Relaxed structures from a DFT study of interstitial Mn in Si3N4 (P31c)

They can include metastable forms and reference structures, such as a clean host or a free molecule. Learned potentials proposed many of the starting structures, and made any amorphous part.

A periodic cell (MnN96Si72, atomic moments summing to 3 μB), relaxed in r2SCAN:
169
Lattice="0 13.4278 0 11.6288 6.7139 0 -3.8763 6.7139 -11.2395" pbc="T T T"
Si -2.303 10.536 -11.236
Si -1.353 16.87 -11.236
Si 6.398 16.867 -11.235
Si 1.57 17.25 -11.236
Si -0.22 19.591 -11.236
Si 7.53 19.594 -11.236
N -2.672 8.851 -11.02
N 1.25 11.315 -11.022
N -2.454 13.402 -11.021
N 5.296 13.4 -11.022
N 1.204 15.563 -11.024
N -2.63 18.031 -11.024
N 5.123 18.029 -11.02
N 1.424 20.117 -11.024
N 5.079 22.281 -11.022
N 2.717 9.336 -9.711
N -1.701 11.113 -9.702
N 2.849 13.12 -9.712
N -1.162 16.048 -9.704
N 6.597 16.058 -9.701
N 2.187 17.825 -9.704
N -1.027 19.838 -9.704
N 6.73 19.826 -9.702
N 6.06 24.541 -9.712
Si 1.316 12.308 -9.599
Si -1.632 12.848 -9.593
Si 6.123 12.847 -9.6
N -0.003 13.427 -9.599
N 7.751 13.43 -9.599
Si 0.31 15.128 -9.6
Si 8.065 15.13 -9.593
Si -2.56 19.023 -9.6
Si 5.192 19.019 -9.593
Si 2.247 19.561 -9.6
N 3.877 20.141 -9.599
Si 4.187 21.842 -9.6
N 0 8.955 -8.744
N 3.877 15.664 -8.744
N 7.749 22.379 -8.744
Si -0.22 7.267 -8.425
Si 1.572 9.611 -8.437
Si -1.354 9.984 -8.427
Si 3.66 13.974 -8.438
Si -2.308 16.319 -8.424
Si 5.445 16.321 -8.426
Si 2.525 16.698 -8.424
Si 7.534 20.692 -8.427
Si 6.395 23.412 -8.437
N -2.63 8.824 -8.21
N 1.2 11.295 -8.217
N -2.452 13.454 -8.211
N 5.303 13.455 -8.218
N 1.249 15.533 -8.22
N -2.678 18.008 -8.22
N 5.079 18.007 -8.21
N 1.427 20.172 -8.22
N 5.123 22.248 -8.218
N -1.019 7.021 -6.889
N 2.2 9.042 -6.912
N -1.163 10.803 -6.895
N 6.572 10.814 -6.913
N 2.853 13.714 -6.913
N 6.059 15.746 -6.895
N -1.695 15.751 -6.888
N 2.71 17.514 -6.888
N 6.729 20.448 -6.895
Si 2.263 7.311 -6.809
Si 0.308 11.723 -6.79
Si 8.04 11.734 -6.809
N -0.006 13.421 -6.794
N 7.748 13.436 -6.794
Si -1.63 14.017 -6.785
Si 6.121 14.013 -6.79
Si 1.322 14.525 -6.809
Si 9.075 14.545 -6.785
Si 4.18 18.437 -6.785
N 3.883 20.141 -6.794
Si 5.197 21.261 -6.79
N 3.875 11.19 -5.931
N -0.001 17.904 -5.921
N 7.751 17.904 -5.927
Si -0.184 6.179 -5.604
Si 2.524 10.159 -5.624
Si 5.444 10.535 -5.624
Si 3.658 12.876 -5.624
Si -1.384 16.895 -5.602
Si 6.398 16.871 -5.617
Si 1.565 17.211 -5.602
Si 9.323 17.249 -5.617
Si 7.534 19.592 -5.617
N 1.445 6.729 -5.424
N 5.082 8.847 -5.405
N 1.243 11.316 -5.405
N 8.953 11.316 -5.424
N 5.301 13.406 -5.406
N 1.228 15.525 -5.424
N 8.964 15.559 -5.399
N 5.114 18.027 -5.399
N 9.177 20.126 -5.399
N -1.179 2.608 -4.073
N -1.029 6.43 -4.074
N 2.715 9.338 -4.09
N 6.059 11.111 -4.09
N 2.852 13.121 -4.09
N 6.595 16.044 -4.087
N 2.205 17.819 -4.073
N 9.941 17.832 -4.088
N 6.72 19.835 -4.088
Si 2.216 6.139 -3.993
N 3.864 6.715 -3.973
Si 4.184 8.412 -3.981
Si 1.315 12.312 -3.981
Si 9.081 12.277 -3.992
Si 6.127 12.846 -3.981
N 0.006 13.438 -3.974
N 7.757 13.417 -3.973
Si 8.066 15.118 -3.978
Si 0.331 15.155 -3.993
Si 5.182 19.024 -3.978
Si 10.007 19.57 -3.978
Mn -0.002 4.474 -3.466
N 7.737 8.948 -3.112
N 0.003 8.967 -3.113
N 3.886 15.656 -3.113
Si -0.224 7.29 -2.79
Si 7.526 7.258 -2.809
Si 1.578 9.615 -2.809
Si 9.303 9.589 -2.789
Si 6.388 9.989 -2.809
Si 3.659 13.967 -2.81
Si 5.455 16.318 -2.809
Si 2.547 16.691 -2.789
Si 10.273 16.708 -2.809
N 1.416 6.737 -2.582
N 5.111 8.829 -2.592
N 1.213 11.3 -2.592
N 8.963 11.287 -2.581
N 5.302 13.442 -2.592
N 1.248 15.547 -2.581
N 8.999 15.541 -2.593
N 5.083 18.005 -2.593
N 9.174 20.165 -2.593
N 2.728 4.09 -1.263
N 6.72 7.017 -1.278
N 2.188 9.031 -1.275
N 9.928 9.019 -1.263
N 6.588 10.808 -1.275
N 2.85 13.731 -1.275
N 10.598 13.747 -1.264
N 6.067 15.74 -1.278
N 10.468 17.527 -1.278
Si 4.196 5.015 -1.166
N 3.876 6.714 -1.161
Si 2.25 7.297 -1.16
Si 9.996 7.286 -1.166
Si 5.19 7.838 -1.169
Si 0.314 11.727 -1.169
Si 8.059 11.729 -1.16
N -0.002 13.427 -1.161
N 7.751 13.429 -1.161
Si 6.121 14.005 -1.169
Si 1.317 14.544 -1.16
Si 9.063 14.555 -1.166
N -0.001 4.476 -0.339
N 3.875 11.19 -0.306
N 7.751 17.904 -0.318
Si 7.529 6.161 -0.003
Si 6.403 16.868 -0.003
Si 9.322 17.254 -0.003

A periodic cell (MnN96Si72, charge +2, atomic moments summing to 4.7 μB), relaxed in r2SCAN:
169
Lattice="0 13.4278 0 11.6288 6.7139 0 -3.8763 6.7139 -11.2395" pbc="T T T"
Si -2.277 10.524 -11.23
Si 6.377 16.852 -11.23
Si 7.53 19.622 -11.229
N -2.673 8.856 -11.02
N 1.248 11.313 -11.024
N -2.456 13.399 -11.019
N 5.298 13.405 -11.024
N 1.207 15.566 -11.026
N -2.627 18.029 -11.026
N 5.13 18.029 -11.019
N 1.423 20.117 -11.027
N 5.085 22.28 -11.024
N 2.714 9.334 -9.71
N -1.718 11.115 -9.705
N 2.851 13.125 -9.71
N -1.16 16.046 -9.713
N 6.609 16.072 -9.705
N 2.191 17.828 -9.713
N -1.028 19.839 -9.713
N 6.739 19.81 -9.705
N 6.065 24.539 -9.71
Si 1.322 12.307 -9.597
Si 6.122 12.844 -9.598
Si -1.626 12.853 -9.589
N 0.002 13.426 -9.598
N 7.751 13.427 -9.598
Si 0.313 15.13 -9.601
Si 8.068 15.124 -9.59
Si -2.558 19.02 -9.601
Si 5.188 19.021 -9.59
Si 2.246 19.562 -9.601
N 3.877 20.144 -9.598
Si 4.187 21.847 -9.597
N -0.003 8.954 -8.746
N 3.88 15.668 -8.746
N 7.753 22.376 -8.746
Si -0.221 7.267 -8.436
Si 1.571 9.607 -8.434
Si -1.352 9.986 -8.422
Si 3.659 13.979 -8.434
Si -2.305 16.317 -8.436
Si 5.448 16.32 -8.422
Si 2.528 16.701 -8.436
Si 7.533 20.692 -8.422
Si 6.401 23.412 -8.434
N -2.629 8.826 -8.211
N 1.206 11.293 -8.216
N -2.452 13.452 -8.211
N 5.301 13.452 -8.217
N 1.246 15.545 -8.215
N -2.664 18.006 -8.215
N 5.083 18.006 -8.21
N 1.421 20.162 -8.216
N 5.124 22.253 -8.217
N -1.029 7.022 -6.893
N 2.187 9.032 -6.901
N -1.161 10.812 -6.897
N 6.591 10.806 -6.901
N 2.852 13.733 -6.902
N -1.689 15.74 -6.893
N 6.068 15.742 -6.897
N 2.719 17.523 -6.893
N 6.724 20.445 -6.897
Si 2.252 7.302 -6.802
Si 0.314 11.726 -6.792
Si 8.057 11.727 -6.802
N 0.002 13.428 -6.783
N 7.752 13.427 -6.783
Si -1.627 14.004 -6.789
Si 6.122 14.008 -6.792
Si 1.322 14.542 -6.802
Si 9.065 14.55 -6.789
Si 4.192 18.445 -6.789
N 3.876 20.143 -6.784
Si 5.194 21.264 -6.792
N 3.877 11.19 -5.927
N 0 17.904 -5.948
N 7.753 17.904 -5.932
Si -0.208 6.163 -5.645
Si 2.525 10.156 -5.625
Si 5.448 10.537 -5.625
Si 3.657 12.878 -5.625
Si -1.357 16.879 -5.645
Si 6.401 16.87 -5.623
Si 1.566 17.241 -5.645
Si 9.324 17.25 -5.624
Si 7.534 19.591 -5.623
N 1.424 6.7 -5.409
N 5.087 8.848 -5.406
N 1.243 11.313 -5.405
N 8.992 11.31 -5.408
N 5.3 13.409 -5.406
N 1.215 15.56 -5.408
N 8.972 15.558 -5.398
N 5.112 18.021 -5.398
N 9.175 20.133 -5.398
N 2.714 9.326 -4.092
N 6.072 11.115 -4.092
N 2.844 13.129 -4.092
N 6.602 16.049 -4.09
N 9.935 17.835 -4.09
N 6.722 19.829 -4.09
N -1.099 2.712 -4.039
Si 2.25 6.166 -3.994
N -0.976 6.308 -4.037
N 3.873 6.711 -3.973
Si 4.191 8.419 -3.986
Si 1.32 12.305 -3.986
Si 9.04 12.293 -3.994
Si 6.12 12.848 -3.986
N -0.001 13.433 -3.973
N 7.757 13.427 -3.973
Si 0.339 15.111 -3.993
Si 8.07 15.133 -3.981
N 2.077 17.833 -4.039
Si 5.195 19.015 -3.981
Si 9.994 19.564 -3.981
N 7.726 8.944 -3.145
N 0.006 8.981 -3.146
N 3.898 15.648 -3.145
Si -0.235 7.334 -2.808
Si 7.518 7.252 -2.811
Si 1.584 9.628 -2.818
Si 9.275 9.558 -2.808
Si 6.376 9.986 -2.818
Si 3.67 13.958 -2.818
Si 5.468 16.313 -2.811
Si 2.589 16.68 -2.808
Si 10.274 16.721 -2.811
Mn -0.004 4.488 -2.652
N 1.378 6.68 -2.576
N 5.108 8.827 -2.592
N 1.216 11.306 -2.592
N 9.032 11.281 -2.575
N 5.307 13.438 -2.592
N 9.018 15.531 -2.602
N 1.222 15.606 -2.576
N 5.067 17.996 -2.601
N 9.176 20.186 -2.602
N 2.721 4.094 -1.283
N 6.718 7.017 -1.281
N 2.177 9.021 -1.289
N 9.937 9.025 -1.282
N 6.605 10.802 -1.29
N 2.849 13.747 -1.289
N 10.6 13.738 -1.283
N 6.071 15.738 -1.281
N 10.47 17.53 -1.281
Si 4.203 5.019 -1.166
N 3.868 6.713 -1.171
Si 2.244 7.293 -1.158
Si 9.998 7.28 -1.166
Si 5.189 7.837 -1.167
Si 0.317 11.73 -1.167
Si 8.068 11.724 -1.158
N 0.004 13.436 -1.171
N 7.758 13.421 -1.171
Si 6.124 14.003 -1.167
Si 1.319 14.552 -1.158
Si 9.058 14.558 -1.165
N 0 4.477 -0.447
N 3.877 11.19 -0.323
N 7.753 17.904 -0.32
Si 7.529 6.162 -0.002
Si 2.526 10.153 -0.005
Si 5.45 10.539 -0.005
Si 3.654 12.878 -0.005
Si 6.405 16.867 -0.002
Si 9.325 17.256 -0.002

A periodic cell (MnN96Si72, charge -4, atomic moments summing to 1.1 μB), relaxed in r2SCAN:
169
Lattice="0 13.4278 0 11.6288 6.7139 0 -3.8763 6.7139 -11.2395" pbc="T T T"
Si -2.312 10.542 -11.221
Si 6.398 16.89 -11.235
Si 7.534 19.603 -11.232
Si 2.519 23.601 -11.218
N -2.641 18.05 -11.051
N 5.121 18.06 -11.06
N -2.693 8.864 -11.019
N 1.242 11.342 -11.013
N -2.448 13.418 -11.019
N 5.303 13.414 -11.021
N 1.206 15.588 -11.033
N 1.404 20.134 -11.037
N 5.093 22.287 -10.995
N -1.169 16.035 -9.751
N 2.717 9.366 -9.682
N -1.695 11.116 -9.702
N 2.858 13.137 -9.714
N 7.751 13.442 -9.66
N 6.564 16.067 -9.711
N 2.151 17.868 -9.726
N -1.029 19.85 -9.722
N 6.722 19.845 -9.711
N 6.06 24.548 -9.707
Si 1.338 12.326 -9.59
Si -1.623 12.841 -9.59
Si 6.12 12.873 -9.556
N 0.007 13.437 -9.59
Si 0.311 15.141 -9.61
Si 8.056 15.145 -9.559
Si -2.569 19.036 -9.605
Si 5.17 19.059 -9.64
Si 2.235 19.598 -9.618
N 3.861 20.178 -9.625
Si 4.184 21.867 -9.591
N 3.781 15.686 -8.951
N 7.747 22.356 -8.767
N -0.012 8.981 -8.722
Si 3.695 14.021 -8.453
Si -2.305 16.293 -8.463
Si 5.322 16.353 -8.495
Si 2.504 16.725 -8.467
Si -0.239 7.284 -8.415
Si 1.557 9.624 -8.414
Si -1.392 9.997 -8.37
Si 7.529 20.678 -8.418
Si 6.4 23.399 -8.445
N -2.656 17.957 -8.268
N 5.013 18.051 -8.296
N -2.639 8.824 -8.196
N 1.259 11.324 -8.206
N -2.445 13.471 -8.222
N 5.316 13.512 -8.201
N 1.207 15.589 -8.215
N 1.442 20.211 -8.242
N 5.129 22.234 -8.207
N -1.158 10.966 -6.961
N 7.74 13.285 -6.986
N -0.979 6.948 -6.933
N 2.189 9.038 -6.89
N 6.608 10.724 -6.898
N 2.858 13.78 -6.926
N -1.677 15.753 -6.923
N 5.536 15.865 -6.926
N 2.733 17.523 -6.92
N 6.741 20.414 -6.888
Si 2.262 7.297 -6.805
Si 8.067 11.687 -6.842
Si 0.316 11.775 -6.814
N 0.021 13.48 -6.786
Si -1.626 14.017 -6.788
Si 1.333 14.59 -6.797
Si 4.241 18.416 -6.788
N 3.884 20.134 -6.796
Si 5.21 21.236 -6.781
Si 6.233 14.209 -6.674
Si 8.908 14.605 -6.576
N 3.869 11.208 -5.959
N 7.417 15.229 -5.85
N 7.863 17.84 -5.889
N 0.035 17.877 -5.932
Si -0.193 6.14 -5.678
Si 2.518 10.183 -5.631
Si 5.438 10.537 -5.643
Si 3.681 12.916 -5.649
Si 6.503 16.719 -5.648
Si -1.344 16.88 -5.639
Si 1.614 17.261 -5.627
Si 7.577 19.498 -5.613
Si 9.527 17.108 -5.504
N 1.456 6.67 -5.417
N 5.07 8.848 -5.413
N 9.009 11.309 -5.434
N 1.248 11.351 -5.419
N 5.292 13.419 -5.393
N 1.254 15.585 -5.396
N 5.203 18.073 -5.426
N 9.167 20.211 -5.396
Mn -1.494 8.407 -4.803
Si 8.03 15.11 -4.18
N -1.146 2.642 -4.097
N -0.979 6.381 -4.093
N 2.714 9.354 -4.096
N 6 11.097 -4.094
N 2.847 13.147 -4.107
N 2.208 17.837 -4.083
N 6.751 19.843 -4.079
Si 2.269 6.141 -3.985
N 3.892 6.724 -3.968
Si 4.184 8.421 -3.988
Si 1.308 12.339 -3.994
Si 9.033 12.362 -4.04
Si 6.08 12.84 -3.974
N 0.03 13.505 -3.982
Si 0.344 15.181 -3.98
N 10.014 18.021 -4.032
Si 5.226 19.012 -3.999
Si 10.013 19.684 -3.978
N 7.674 13.358 -3.881
N 6.592 16.191 -3.926
N -0.013 8.934 -3.145
N 7.747 8.985 -3.128
N 3.872 15.692 -3.073
Si 10.16 16.694 -2.951
Si -0.209 7.244 -2.783
Si 7.534 7.293 -2.819
Si 1.545 9.626 -2.838
Si 9.329 9.634 -2.822
Si 6.387 10.002 -2.825
Si 3.646 14 -2.816
Si 5.45 16.373 -2.756
Si 2.537 16.729 -2.788
N 1.44 6.731 -2.589
N 5.117 8.835 -2.597
N 1.218 11.314 -2.61
N 8.976 11.317 -2.626
N 5.259 13.437 -2.57
N 1.242 15.59 -2.576
N 5.035 18.056 -2.569
N 9.18 20.257 -2.585
N 8.929 15.551 -2.533
N 2.703 4.128 -1.256
N 6.731 7.042 -1.277
N 2.162 9.047 -1.299
N 9.941 9.062 -1.28
N 6.588 10.827 -1.296
N 2.823 13.748 -1.287
N 10.601 13.734 -1.264
N 10.461 17.504 -1.313
Si 2.242 7.316 -1.165
Si 9.997 7.325 -1.154
Si 5.2 7.853 -1.17
Si 0.276 11.725 -1.201
Si 8.068 11.756 -1.213
N -0.01 13.442 -1.194
Si 6.111 14.027 -1.18
Si 1.297 14.569 -1.164
Si 9.053 14.579 -1.171
N 6.005 15.757 -1.211
Si 4.174 5.047 -1.15
N 3.871 6.75 -1.142
N 7.738 13.442 -1.136
N 0.001 4.493 -0.308
N 3.863 11.204 -0.337
N 7.75 17.913 -0.307
Si 7.541 6.176 0.001
Si 2.506 10.177 -0.025
Si 5.44 10.566 -0.019
Si 3.639 12.897 -0.012
Si 9.339 17.256 -0.025

A periodic cell (MnN48Si36, charge -1, atomic moments summing to 3.7 μB), relaxed in r2SCAN:
85
Lattice="3.8763 -6.7139 5.6197 -7.7525 0 5.6197 -3.8763 -6.7139 -5.6197" pbc="T T T"
N -3.912 -6.703 -4.003
N -2.714 -8.852 -2.631
N -6.346 -6.657 -2.6
N -2.718 -4.562 -2.617
N -1.286 -2.233 -1.457
N -1.764 -11.106 -1.3
N -5.058 -9.346 -1.276
N -1.088 -6.536 -1.316
N -8.793 -6.385 -1.299
N -5.605 -4.391 -1.278
Si -3.591 -8.386 -1.198
N -3.88 -6.699 -1.193
Si -5.501 -6.12 -1.178
Si -2.549 -5.479 -1.145
Si -1.406 -9.996 -0.018
Si -6.215 -9.609 -0.012
Si -7.995 -7.25 -0.024
Si -0.242 -7.332 -0.035
Si -5.163 -3.299 0.014
Si -2.155 -3.031 -0.046
N -2.667 -8.821 0.195
N -6.351 -6.737 0.2
Mn -0.581 -4.727 0.16
N -3.035 -4.628 0.269
N -1.207 -10.814 1.505
N -5.616 -9.034 1.522
N -8.813 -7.01 1.505
N -1.06 -7.019 1.506
Si 0.275 -11.718 1.615
Si -10.356 -7.821 1.613
Si -2.609 -7.839 1.625
Si -5.562 -7.309 1.635
N -5.159 -4.097 1.587
N -1.768 -2.271 1.567
Si -1.671 -0.566 1.625
N -3.945 -6.755 1.702
Si -3.724 -5.039 1.724
N -0.077 -4.478 2.426
N -3.904 -11.178 2.477
N -7.833 -4.46 2.581
Si -4.109 -12.867 2.785
Si -2.326 -10.542 2.808
Si -5.248 -10.147 2.794
Si -8.026 -6.167 2.806
Si -0.259 -6.181 2.812
Si -6.268 -3.796 2.842
Si 1.522 -3.821 2.787
Si -1.439 -3.411 2.797
Si -9.182 -3.397 2.883
N -6.536 -11.288 3.011
N -2.683 -8.851 3.01
N -6.378 -6.692 3.016
N 1.394 -6.633 2.979
N -2.688 -4.611 3.041
N -6.537 -2.101 3.024
N -5.048 -9.334 4.33
N -1.045 -6.415 4.341
N -5.603 -4.408 4.35
Si -6.438 -12.266 4.438
Si -3.56 -8.429 4.449
Si -5.531 -6.151 4.437
Si 2.217 -6.135 4.433
Si -7.482 -1.605 4.39
N -3.898 -6.726 4.462
Si -2.58 -5.604 4.46
N -7.774 -9.003 5.295
N 0.053 -8.984 5.313
N -3.91 -2.232 5.291
Si -6.187 -9.615 5.617
Si -0.207 -7.313 5.607
Si -5.271 -3.255 5.602
N -6.543 -11.291 5.833
N -2.6 -8.823 5.814
N -6.347 -6.778 5.815
N 1.397 -6.687 5.829
N -2.699 -4.581 5.835
N -6.552 -2.084 5.79
N -5.585 -9.037 7.131
N -1.036 -7.012 7.132
N -5.079 -4.087 7.135
Si -2.559 -7.836 7.237
Si -5.52 -7.319 7.264
N -3.893 -6.716 7.257
Si -3.598 -5.01 7.255
N -3.88 -6.626 10.064

A periodic cell (MnN48Si36, charge -3), relaxed in r2SCAN:
85
Lattice="3.8763 -6.7139 5.6197 -7.7525 0 5.6197 -3.8763 -6.7139 -5.6197" pbc="T T T"
N -3.966 -6.691 -3.953
N -2.725 -8.836 -2.596
N -6.391 -6.708 -2.574
N -2.74 -4.552 -2.554
N -1.673 -11.111 -1.259
N -5.069 -9.332 -1.257
N -8.79 -6.407 -1.266
N -5.594 -4.381 -1.291
N -1.199 -2.633 -1.254
Si -3.592 -8.391 -1.157
N -3.976 -6.707 -1.192
N -1.257 -6.399 -1.199
Si -5.579 -6.123 -1.163
Si -2.687 -5.555 -1.124
Si -1.308 -9.942 -0.034
Si -6.217 -9.588 0.034
Si -5.234 -3.249 0.003
Si -2.347 -2.886 0.013
Si -8.011 -7.233 0.073
N -2.614 -8.847 0.181
N -6.362 -6.722 0.21
N -2.742 -4.537 0.251
N -8.999 -6.911 1.448
N -1.158 -10.758 1.512
N -5.544 -9.048 1.534
N -0.921 -7.07 1.502
N -3.754 -6.747 1.499
N -5.008 -3.984 1.521
Si -10.411 -7.816 1.622
Si -2.46 -7.82 1.581
N -1.729 -2.316 1.557
Si 0.288 -11.715 1.66
Si -5.459 -7.196 1.667
Si -3.637 -5.035 1.683
Si -1.689 -0.584 1.677
N -3.87 -11.207 2.49
N -0.002 -4.483 2.534
N -7.855 -4.604 2.569
Si -4.139 -12.891 2.815
Si -2.309 -10.508 2.794
Si -5.216 -10.173 2.788
Si -0.194 -6.201 2.79
N -5.69 -5.941 2.788
Si -6.191 -4.171 2.847
Si 1.56 -3.808 2.839
Si -9.116 -3.499 2.845
Si -1.374 -3.458 2.833
Si -8.061 -6.388 2.903
N -6.49 -11.335 3.048
N -2.663 -8.829 2.998
N -6.6 -2.261 3.022
N -2.656 -4.6 3.051
N 1.421 -6.745 3.157
Mn -6.529 -7.782 3.46
N -5.029 -9.336 4.335
N -1.018 -6.376 4.346
Si -3.555 -8.367 4.425
Si -7.448 -1.766 4.431
Si -6.444 -12.327 4.479
Si -5.532 -6.154 4.536
Si 2.249 -6.136 4.516
Si -2.561 -5.583 4.481
N -5.608 -4.363 4.509
N -3.818 -6.704 4.575
N -7.678 -8.917 5.213
N -0.016 -8.914 5.269
Si -7.775 -7.115 5.427
N -3.915 -2.209 5.392
Si -0.248 -7.248 5.62
Si -6.155 -9.607 5.651
Si -5.271 -3.249 5.694
N -6.564 -11.286 5.848
N -2.649 -8.834 5.821
N 1.387 -6.705 5.89
N -2.672 -4.569 5.871
N -6.59 -2.138 5.871
N -6.285 -6.495 6.135
N -5.567 -9.038 7.184
N -1.054 -7.051 7.165
N -5.008 -4.046 7.237
Si -2.582 -7.922 7.306
Si -3.569 -5.028 7.289
Si -5.499 -7.288 7.373
N -3.855 -6.736 7.36
N -3.879 -6.742 10.123

A periodic cell (MnN48Si36, charge -2, atomic moments summing to 2.9 μB), relaxed in r2SCAN:
85
Lattice="3.8763 -6.7139 5.6197 -7.7525 0 5.6197 -3.8763 -6.7139 -5.6197" pbc="T T T"
N -3.895 -6.703 -3.956
N -2.694 -8.841 -2.586
N -6.337 -6.7 -2.582
N -2.652 -4.584 -2.588
N -1.726 -11.121 -1.276
N -5.055 -9.338 -1.285
N -8.796 -6.47 -1.296
N -1.052 -6.32 -1.271
N -5.474 -4.388 -1.319
Si -3.591 -8.413 -1.151
N -3.892 -6.711 -1.159
Si -5.515 -6.106 -1.173
Si -2.6 -5.565 -1.164
N -1.159 -2.63 -1.234
Si -1.384 -9.955 -0.012
Si -6.181 -9.607 0.023
Si -7.969 -7.253 -0.005
Si -0.292 -7.23 0.011
Si -5.285 -3.233 -0.028
Si -2.328 -2.881 0.018
N -6.337 -6.704 0.218
N -2.689 -4.567 0.232
N -2.719 -8.842 0.25
N -1.163 -10.771 1.521
N -5.585 -9.031 1.528
N -8.783 -7.014 1.544
N -1.075 -6.998 1.547
N -5.058 -4.066 1.525
N -1.704 -2.307 1.543
Si 0.289 -11.697 1.635
Si -5.499 -7.314 1.625
N -3.897 -6.693 1.648
Si -3.59 -4.997 1.65
Si -1.646 -0.569 1.649
Si -10.328 -7.819 1.654
Si -2.602 -7.848 1.67
N -3.851 -11.215 2.362
N -0.008 -4.471 2.481
N -7.763 -4.444 2.514
Si -4.104 -12.854 2.799
Si -2.327 -10.525 2.803
Si -0.233 -6.16 2.81
Si -8.01 -6.113 2.812
Si -6.189 -3.787 2.807
Si 1.562 -3.816 2.813
Si -1.363 -3.44 2.81
Si -9.12 -3.429 2.856
N -6.463 -11.409 3.015
Si -5.137 -10.175 3.048
N -2.692 -8.848 3.036
N 1.406 -6.709 3.013
N -6.35 -6.646 3.015
N -2.641 -4.59 3.025
N -6.559 -2.11 3.031
Mn -6.423 -8.542 3.979
N -1.013 -6.373 4.349
N -5.579 -4.37 4.344
Si -3.808 -8.564 4.436
Si 2.223 -6.142 4.447
Si -6.434 -12.338 4.458
N -3.864 -6.687 4.466
Si -5.467 -6.107 4.472
Si -2.567 -5.596 4.458
Si -7.446 -1.696 4.461
N -4.25 -10.351 4.749
N -7.951 -8.853 5.172
N -0.008 -8.945 5.308
N -3.879 -2.23 5.313
Si -5.651 -9.861 5.597
Si -0.253 -7.265 5.628
Si -5.223 -3.257 5.629
N -2.601 -8.719 5.808
N -6.381 -6.692 5.838
N 1.409 -6.746 5.837
N -2.68 -4.572 5.834
N -6.545 -11.359 5.863
N -6.512 -2.103 5.851
N -5.544 -9.06 7.194
Si -2.572 -7.813 7.241
Si -5.529 -7.327 7.232
N -1.028 -7.02 7.166
N -5.028 -4.074 7.166
N -3.911 -6.709 7.264
Si -3.546 -5.015 7.272
N -3.904 -6.725 10.087

A periodic cell (MnN48Si36, charge -2, atomic moments summing to 2.8 μB), relaxed in r2SCAN:
85
Lattice="3.8763 -6.7139 5.6197 -7.7525 0 5.6197 -3.8763 -6.7139 -5.6197" pbc="T T T"
N -3.89 -6.723 -3.954
N -2.684 -8.851 -2.588
N -6.301 -6.652 -2.587
N -2.643 -4.605 -2.585
N -1.746 -11.131 -1.265
N -5.067 -9.325 -1.283
N -1.046 -6.408 -1.28
N -5.635 -4.395 -1.271
N -1.15 -2.636 -1.277
Si -3.589 -8.411 -1.175
N -8.799 -6.373 -1.237
Si -5.529 -6.116 -1.164
Si -2.574 -5.592 -1.16
N -3.893 -6.707 -1.148
Si -1.385 -10.003 0.001
Si -6.239 -9.541 -0.015
Si -0.249 -7.276 -0.007
Si -8.007 -7.228 0.019
Si -5.244 -3.245 -0.014
Si -2.31 -2.907 -0.019
N -2.662 -8.833 0.212
N -6.347 -6.735 0.223
N -2.657 -4.603 0.233
N -1.197 -10.819 1.537
N -5.605 -9.018 1.534
N -1.053 -7.035 1.525
N -5.055 -4.103 1.512
N -1.683 -2.348 1.525
Si -10.334 -7.839 1.64
Si -2.588 -7.846 1.647
Si -5.529 -7.286 1.65
N -8.803 -7.011 1.554
N -3.899 -6.718 1.643
Si -3.584 -5.011 1.647
Si 0.285 -11.736 1.659
Si -1.651 -0.61 1.652
N -4.425 -1.142 1.806
N -3.951 -11.205 2.462
N -7.763 -4.461 2.486
N -0.017 -4.476 2.496
Si -4.167 -13.114 2.786
Si -2.374 -10.567 2.803
Si -5.288 -10.147 2.839
Si -0.237 -6.167 2.804
Si -7.988 -6.142 2.813
Si 1.562 -3.831 2.802
Si -6.195 -3.738 2.782
Si -1.382 -3.464 2.809
Si -9.114 -3.429 2.807
N -2.722 -8.865 3.015
N -6.357 -6.692 3.03
N 1.391 -6.697 3.017
N -2.645 -4.636 3.037
N -6.599 -2.075 2.981
N -6.662 -11.154 3.145
N -1.018 -6.437 4.318
N -5.596 -4.376 4.329
N -5.051 -9.338 4.372
N -3.924 -6.725 4.44
Si 2.234 -6.162 4.435
Si -5.536 -6.115 4.449
Si -7.439 -1.685 4.412
Si -6.459 -12.278 4.452
Si -3.575 -8.421 4.476
Si -2.573 -5.659 4.482
N 0.017 -9.03 5.144
N -7.791 -8.965 5.304
N -3.926 -2.191 5.303
Si -6.217 -9.617 5.627
Si -5.249 -3.271 5.629
Si -0.202 -7.382 5.704
N -2.616 -8.791 5.828
N 1.481 -6.836 5.798
N -6.375 -6.734 5.822
N -2.785 -4.498 5.777
N -6.531 -2.105 5.834
N -6.566 -11.3 5.87
Mn -1.137 -5.533 6.535
N -5.638 -9.035 7.158
Si -2.38 -7.588 7.195
N -5.045 -4.088 7.156
Si -5.55 -7.303 7.255
N -3.977 -6.722 7.276
Si -3.529 -5.069 7.302
N -3.88 -6.697 10.072
